Relaxed structures: Sn5Ge11

The amount of Bi in Sn5Ge11 was varied, by putting it in place of one Sn atom (site 4 of 5) in cells of 48 and 16 atoms. In each cell the atoms and the lattice relaxed.

Sn5Ge11 (P3m1), relaxed in PBEsol (VASP):
{"group": "P3m1", "cell": {"a": 4.203, "c": 27.577}, "sites": [["Ge", "1a", 0, 0, 0.0476], ["Ge", "1a", 0, 0, 0.2055], ["Ge", "1a", 0, 0, 0.2939], ["Ge", "1a", 0, 0, 0.4651], ["Ge", "1a", 0, 0, 0.554], ["Ge", "1a", 0, 0, 0.6985], ["Ge", "1a", 0, 0, 0.7874], ["Ge", "1b", "1/3", "2/3", 0.0745], ["Ge", "1b", "1/3", "2/3", 0.581], ["Ge", "1b", "1/3", "2/3", 0.6714], ["Ge", "1c", "2/3", "1/3", 0.9175], ["Sn", "1a", 0, 0, 0.9516], ["Sn", "1b", "1/3", "2/3", 0.1711], ["Sn", "1c", "2/3", "1/3", 0.3284], ["Sn", "1c", "2/3", "1/3", 0.431], ["Sn", "1c", "2/3", "1/3", 0.8216]]}

Sn5Ge11 (P3m1), relaxed in LDA (GPAW):
{"group": "P3m1", "cell": {"a": 4.164, "c": 27.303}, "sites": [["Ge", "1a", 0, 0, 0.0475], ["Ge", "1a", 0, 0, 0.2053], ["Ge", "1a", 0, 0, 0.294], ["Ge", "1a", 0, 0, 0.4647], ["Ge", "1a", 0, 0, 0.5539], ["Ge", "1a", 0, 0, 0.6986], ["Ge", "1a", 0, 0, 0.7876], ["Ge", "1b", "1/3", "2/3", 0.0746], ["Ge", "1b", "1/3", "2/3", 0.5809], ["Ge", "1b", "1/3", "2/3", 0.6715], ["Ge", "1c", "2/3", "1/3", 0.9176], ["Sn", "1a", 0, 0, 0.9517], ["Sn", "1b", "1/3", "2/3", 0.1711], ["Sn", "1c", "2/3", "1/3", 0.3283], ["Sn", "1c", "2/3", "1/3", 0.4307], ["Sn", "1c", "2/3", "1/3", 0.8218]]}

Sn5Ge11 (P3m1), relaxed in r2SCAN+D3(BJ) (VASP):
{"group": "P3m1", "cell": {"a": 4.196, "c": 27.544}, "sites": [["Ge", "1a", 0, 0, 0.0473], ["Ge", "1a", 0, 0, 0.2056], ["Ge", "1a", 0, 0, 0.294], ["Ge", "1a", 0, 0, 0.4651], ["Ge", "1a", 0, 0, 0.5539], ["Ge", "1a", 0, 0, 0.6987], ["Ge", "1a", 0, 0, 0.7874], ["Ge", "1b", "1/3", "2/3", 0.0747], ["Ge", "1b", "1/3", "2/3", 0.5812], ["Ge", "1b", "1/3", "2/3", 0.6714], ["Ge", "1c", "2/3", "1/3", 0.9174], ["Sn", "1a", 0, 0, 0.9514], ["Sn", "1b", "1/3", "2/3", 0.1713], ["Sn", "1c", "2/3", "1/3", 0.3283], ["Sn", "1c", "2/3", "1/3", 0.431], ["Sn", "1c", "2/3", "1/3", 0.8214]]}

Bi substituting for Sn (site 4 of 5) in Sn5Ge11 (P3m1), 6.67% Bi, relaxed in PBEsol (VASP):
{"group": "P31m", "cell": {"a": 7.288, "c": 27.73}, "sites": [["Bi", "1a", 0, 0, 0.9526], ["Ge", "1a", 0, 0, 0.0526], ["Ge", "1a", 0, 0, 0.2064], ["Ge", "1a", 0, 0, 0.2945], ["Ge", "1a", 0, 0, 0.4652], ["Ge", "1a", 0, 0, 0.5535], ["Ge", "1a", 0, 0, 0.6973], ["Ge", "1a", 0, 0, 0.786], ["Ge", "2b", "1/3", "2/3", 0.0488], ["Ge", "2b", "1/3", "2/3", 0.2068], ["Ge", "2b", "1/3", "2/3", 0.2949], ["Ge", "2b", "1/3", "2/3", 0.4652], ["Ge", "2b", "1/3", "2/3", 0.5536], ["Ge", "2b", "1/3", "2/3", 0.6969], ["Ge", "2b", "1/3", "2/3", 0.7854], ["Ge", "3c", 0, 0.3331, 0.6704], ["Ge", "3c", 0, 0.3331, 0.5804], ["Ge", "3c", 0, 0.3366, 0.0763], ["Ge", "3c", 0, 0.6554, 0.9149], ["Sn", "2b", "1/3", "2/3", 0.9533], ["Sn", "3c", 0, 0.334, 0.1727], ["Sn", "3c", 0, 0.6661, 0.8192], ["Sn", "3c", 0, 0.6667, 0.4312], ["Sn", "3c", 0, 0.667, 0.329]]}

Bi substituting for Sn (site 4 of 5) in Sn5Ge11 (P3m1), 20% Bi, relaxed in PBEsol (VASP):
16
Lattice="4.2106 0 0 -2.1053 3.6465 0 0 0 28.1127" pbc="T T T"
Ge 0 0 1.576
Ge 0 2.431 2.292
Sn 0 2.431 4.964
Ge 0 0 5.908
Ge 0 0 8.352
Sn 2.105 1.215 9.304
Sn 2.105 1.215 12.135
Ge 0 0 13.077
Ge 0 0 15.529
Ge 0 2.431 16.274
Ge 0 2.431 18.768
Ge 0 0 19.502
Ge 0 0 21.962
Sn 2.105 1.215 22.886
Ge 2.105 1.215 25.554
Bi 0 0 26.819

Bi substituting for Sn (site 4 of 5) in Sn5Ge11 (P3m1), 20% Bi, relaxed in LDA (GPAW):
16
Lattice="4.1716 0 0 -2.0858 3.6127 0 0 0 27.8223" pbc="T T T"
Ge 0 0 1.557
Ge 0 2.408 2.269
Sn 0 2.408 4.912
Ge 0 0 5.842
Ge 0 0 8.27
Sn 2.086 1.204 9.207
Sn 2.086 1.204 12.002
Ge 0 0 12.93
Ge 0 0 15.364
Ge 0 2.408 16.104
Ge 0 2.408 18.576
Ge 0 0 19.303
Ge 0 0 21.746
Sn 2.086 1.204 22.657
Ge 2.086 1.204 25.296
Bi 0 0 26.546

Bi substituting for Sn (site 4 of 5) in Sn5Ge11 (P3m1), 20% Bi, relaxed in r2SCAN+D3(BJ) (VASP):
16
Lattice="4.2088 0 0 -2.1044 3.6449 0 0 0 28.0884" pbc="T T T"
Ge 0 0 1.592
Ge 0 2.43 2.318
Sn 0 2.43 4.993
Ge 0 0 5.919
Ge 0 0 8.361
Sn 2.104 1.215 9.294
Sn 2.104 1.215 12.127
Ge 0 0 13.057
Ge 0 0 15.504
Ge 0 2.43 16.253
Ge 0 2.43 18.74
Ge 0 0 19.479
Ge 0 0 21.934
Sn 2.104 1.215 22.849
Ge 2.104 1.215 25.511
Bi 0 0 26.777
